Crystal record: CsErSe2 (R-3m)

CsErSe2 was modelled from CsErS2 (R-3m) by replacing S by Se.

How was it computed?
VASP relaxed the cell in PBEsol, with PBE PAW potentials (Se, Cs_sv, Er), a 520 eV cutoff, Gaussian smearing of 0.1 eV. That geometry also served for r2SCAN+SOC (VASP). A copy was also relaxed with the machine-learned potential MACE-MPA-0.

Computing times, on virtual CPUs of a shared Intel Xeon server
Method | k-points | One run
PBEsol (VASP) | 10×10×10 | 2.5 min on 16 CPUs
r2SCAN+SOC (VASP) | 10×10×10 | 55 min on 16 CPUs
HSE06 (VASP) | 6×6×6 | 37 min on 16 CPUs
MACE-MPA-0 | n/a | under 1 s on 1 CPU
One run is the wall time to compute the 4-atom cell from scratch, at fixed geometry with those k-points, plus any analysis of its bands, orbitals and charges, which differs between methods.

PBEsol: Without U the 4f levels lie too near the Fermi level. r2SCAN+SOC: Without U the 4f levels lie too near the Fermi level; the spins' axis needn't be the easy one; such a functional's orbital moments tend to be too small, by 30 to 50% in metallic Fe and Co and several times over in CoO; the orbital moments and any gap depend on which of an open shell's states the run finds, which needn't be the lowest. The spins were started parallel, and another order may lie lower.

Where are the atoms?
The crystal is trigonal (R-3m). Its primitive cell in extended XYZ format, in Å:
4
Lattice="-2.1056 3.647 0 2.1056 3.647 0 -2.1056 -1.2157 -8.1549" pbc="T T T"
Se 0 2.431 -2.578
Se -2.106 3.647 -5.577
Cs 0 0 0
Er -2.106 1.216 -4.077

What does the calculation predict?
Property | PBEsol | r2SCAN+SOC | MACE-MPA-0
Formation energy (eV/atom) | −1.649 | n/a | −1.727
Spin moment per atom (μB) | 0.74 | 0.74 | n/a
Volume per atom (Å³) | 31.31 | n/a | 32.69
Bulk modulus (GPa) | n/a | n/a | 35

It has no band gap in PBEsol, and the states at the Fermi level are mainly Er f. r2SCAN-L in the program VASP has no result, as it failed a test of convergence. OFR2 in the program VASP has no result, as it failed a test of convergence.

What is known of its stability?
At 0 K, MACE-MPA-0 finds no imaginary vibration in a supercell of 16 atoms.